Crystal record: Ta3W3Mo2 (Cmm2)

The starting structure is that of W (Im-3m), with 1/4 of the W replaced by Mo and 3/8 of the W replaced by Ta in one ordered arrangement.

Method
The geometry is from r2SCAN (our DFT code, 500 eV cutoff) under symmetry constraints. Values from the hybrid HSE06 (our DFT code), the machine-learned potential MACE-MPA-0 and the hybrid HSEsol (our DFT code) follow a separate relaxation.

Computing times, on virtual CPUs of a shared Intel Xeon server
Method | k-points | One run
r2SCAN (our DFT code) | 14×14×2 | 3.1 min on 2 CPUs
r2SCAN (VASP) | 14×14×2 | not given
r2SCAN+SOC (our DFT code) | 14×14×2 | 7.5 min on 2 CPUs
HSE06 (our DFT code) | 11×11×2 | 2.7 min on 6 CPUs
HSEsol (our DFT code) | 11×11×2 | 2.6 min on 6 CPUs
MACE-MPA-0 | n/a | under 1 s on 1 CPU
One run is the wall time to compute the 8-atom cell from scratch, at fixed geometry with those k-points, plus any analysis of its bands, orbitals and charges, which differs between methods.

HSE06 tends to make a metal's bands too wide and its moments too large, so a GGA is often nearer to measurement. HSEsol tends to make a metal's bands too wide and its moments too large, so a GGA is often nearer to measurement. HSEsol is HSE06's screened hybrid on PBEsol in place of PBE. The density of states is a broadened average over interpolated bands, and can be 20% or more from the value at the Fermi level itself.

Properties
Method | Formation energy (eV/atom) | Volume per atom (Å³) | Bulk modulus (GPa) | Density of states at E_F (states/eV per atom)
r2SCAN | −0.052 | 16.52 | n/a | 0.60
HSE06 | −0.051 | 16.43 | n/a | 0.53
MACE-MPA-0 | −0.052 | 16.71 | 294 | n/a
HSEsol | n/a | 16.11 | n/a | 0.52

It has no band gap in r2SCAN, and the states at the Fermi level are mainly Ta d, Mo d and W d. It has none in HSE06 or HSEsol either.

Stability
At 0 K, MACE-MPA-0 finds no imaginary vibration in a supercell of 32 atoms.

Structure
The crystal is orthorhombic (Cmm2). Its primitive cell in POSCAR format:
Ta3W3Mo2
1.0
1.5978 -2.2908 0
1.5978 2.2908 0
0 0 18.0483
Mo Ta W
2 3 3
Direct
0 0 0.0031
0 0 0.2537
0.5 0.5 0.8786
0 0 0.7455
0.5 0.5 0.1281
0.5 0.5 0.6189
0 0 0.4972
0.5 0.5 0.375